Ta2AuZn (Cmm2)

The starting structure is a calculated one from the Alexandria database (agm003171587).

Method
Our DFT code relaxed the cell in r2SCAN, with our DFT code's soft PAW datasets, plane waves to 500 eV, Gaussian smearing of 0.1 eV. A copy was also relaxed with PBEsol (our DFT code).

Computing times, on virtual CPUs of a shared AMD EPYC server
Method | k-points | One run
r2SCAN (our DFT code) | 14×14×5 | 83 s on 1 CPU
PBEsol (our DFT code) | 14×14×5 | 41 s on 1 CPU
rSCAN (GPAW) | 14×14×5 | not given
TM (VASP) | 14×14×5 | not given
HSE06 (our DFT code) | 11×11×4 | 56 s on 4 CPUs
HSEsol+SOC (our DFT code) | 11×11×4 | 2.7 min on 12 CPUs
One run is the wall time to compute the 4-atom cell from scratch, at fixed geometry with those k-points, plus any analysis of its bands, orbitals and charges, which differs between methods.

The plasma energy is the unscreened one, from the bands' slopes on the Fermi surface, which was sampled on a fine grid of its own, and not on the k-mesh. It is not the plasmon's energy, which is shifted by transitions between bands. Among metals that have been measured, Drude fits to optical data mostly come within 10% of such values for simple and noble metals. They are up to about 40% lower for transition metals and their compounds, and lower still for strongly correlated ones. The mean over directions is a root mean square. Spin-orbit coupling can matter with Au and Ta: in tests on metals with 5d elements, it lowered the plasma energy by 5% typically and 17% at most. The resistivity is only the part that phonons cause in a perfect, ordered crystal, by the Boltzmann equation with harmonic phonons and no thermal expansion. In tests, half of 74 compounds measured 1.1 to 2 times r2SCAN's value, or 1.2 to 2.1 times PBEsol's, in part from their defects. A quarter measured more, carbides often several times as much, and a few about a third less than was computed. Spin-orbit coupling is left out, and can matter with Au or Ta: in tests with Ta, W, Re, Ir and Pt, leaving it out put the resistivity 4 to 36% low. The mean over directions is the inverse of the mean conductivity, and is near a polycrystal's value.

Structure
The crystal is orthorhombic (Cmm2). Its primitive cell in POSCAR format:
Ta2AuZn
1.0
1.8258 -2.1497 0
1.8258 2.1497 0
0 0 8.5504
Zn Ta Au
1 2 1
Direct
0.5 0.5 0.753
0 0 0.9964
0.5 0.5 0.2611
0 0 0.5178

Properties
Formation energy (eV/atom): r2SCAN gives −0.087, PBEsol gives −0.089
Volume per atom (Å³): r2SCAN gives 16.78, PBEsol gives 16.47
Resistivity from phonons at 300 K (mean over directions), in μΩ cm: r2SCAN gives 26.6, PBEsol gives 23.6
Drude plasma energy (mean over directions), in eV: r2SCAN gives 5.41, PBEsol gives 5.38

It has no band gap in r2SCAN, and the states at the Fermi level are mainly Ta d. It has none in HSE06 or HSEsol+SOC either. The machine-learned potential SevenNet-l3i5 has no result, as it relaxes the parent to another structure.

Stability
At 0 K, r2SCAN finds no imaginary vibration in a supercell of 200 atoms.